Computed properties of BiSbTe3 (Pmn21)

This crystal was derived from Sb2Se3 (Pnma) by replacing 50% of the Sb by Bi in an ordered pattern, then replacing Se by Te.

The geometry is from r2SCAN+D3(BJ) (our DFT code, 500 eV cutoff) under symmetry constraints. Single-point runs followed with the hybrid HSE06+D3(BJ) (VASP).

Computing times, on virtual CPUs of a shared AMD EPYC server
Method | k-points | One run
r2SCAN+D3(BJ) (our DFT code) | 2×5×2 | 2.4 min on 2 CPUs
r2SCAN+D4 (our DFT code) | 2×5×2 | 2.6 min on 2 CPUs
HSE06+D3(BJ) (VASP) | 1×3×1 | not given
M06 (VASP) | 1×3×1 | not given
One run is the wall time to compute the 20-atom cell from scratch, at fixed geometry with those k-points, plus any analysis of its bands, orbitals and charges, which differs between methods.

Spin-orbit coupling is left out of the properties listed below, though the crystal holds Bi, Sb and Te.

{"space_group": "Pmn21 (No. 31)", "abc_angstrom": [4.292, 13.129, 12.225], "angles": [90, 90, 90], "sites": [["Te", "2a", 0, 0.6927, 0.6435], ["Te", "2a", 0, 0.194, 0.864], ["Te", "2a", 0, 0.5403, 0.3055], ["Te", "2a", 0, 0.0325, 0.2019], ["Te", "2a", 0, 0.3785, 0.5427], ["Te", "2a", 0, 0.8816, 0.9503], ["Bi", "2a", 0, 0.7305, 0.1632], ["Sb", "2a", 0, 0.2213, 0.3286], ["Sb", "2a", 0, 0.3902, 0.9568], ["Bi", "2a", 0, 0.8935, 0.5434]]}

At 0 K, r2SCAN+D3(BJ) finds a vibration that is very soft or unstable.

Property | r2SCAN+D3(BJ) | HSE06+D3(BJ)
Band gap (eV) | 0.58 | 0.79
Formation energy (eV/atom) | −0.155 | n/a
Volume per atom (Å³) | 34.45 | n/a
Harmonic-mean electron mass (m_e) | 0.229 | n/a

In r2SCAN+D3(BJ) the valence edge is mainly Te p; the conduction edge is mainly Bi p and Sb p. M06 typically makes a semiconductor's gap 0.5 eV too wide. The hybrid M06 in the program VASP disagrees on the band gap, giving 1.47 eV. rVV10 in our DFT code disagrees on the harmonic-mean electron mass, giving 0.101 m_e.

A sample of this composition has been made, with a cell that fits R-3m (Kumar et al., 2025).